Crystal record: Mn2Fe3 (Immm)

The starting structure is that of Fe (Fm-3m), with 2/5 of the Fe replaced by Mn in one ordered arrangement.

Method
Structure relaxed by PBE in a DFT program. Relaxed separately: the machine-learned potential PET-OMat-S.

Computing times, on virtual CPUs of a shared Intel Xeon (Granite Rapids) server
Method | k-points | One run
PBE | 15×15×15 | 55 s on 16 CPUs
PET-OMat-S | n/a | under 1 s on 1 CPU
One run is the wall time to compute the 5-atom cell from scratch, at fixed geometry with those k-points, plus any analysis of its bands, orbitals and charges, which differs between methods.

The formation energy's elemental references include antiferromagnetic fcc Mn. The spins were started parallel, and another order may lie lower.

Properties
Property | Method and value
Formation energy (eV/atom) | PET-OMat-S gives 0.029
Volume per atom (Å³) | PET-OMat-S gives 11.19
Bulk modulus (GPa) | PET-OMat-S gives 151

The force field MEAM disagrees on the volume per atom, giving 12.04 Å³.

Stability
At 0 K, PET-OMat-S finds no imaginary vibration in a supercell of 80 atoms. In PBE it is unstable against its elements.

Structure
The crystal is orthorhombic (Immm). Its primitive cell in POSCAR format:
Mn2Fe3
1.0
-2.4752 0 0
0 3.5472 0
1.2376 -1.7736 -6.2529
Mn Fe
2 3
Direct
0.8988 0.8988 0.7976
0.1012 0.1012 0.2024
0.302 0.302 0.6041
0.698 0.698 0.3959
0.5 0.5 0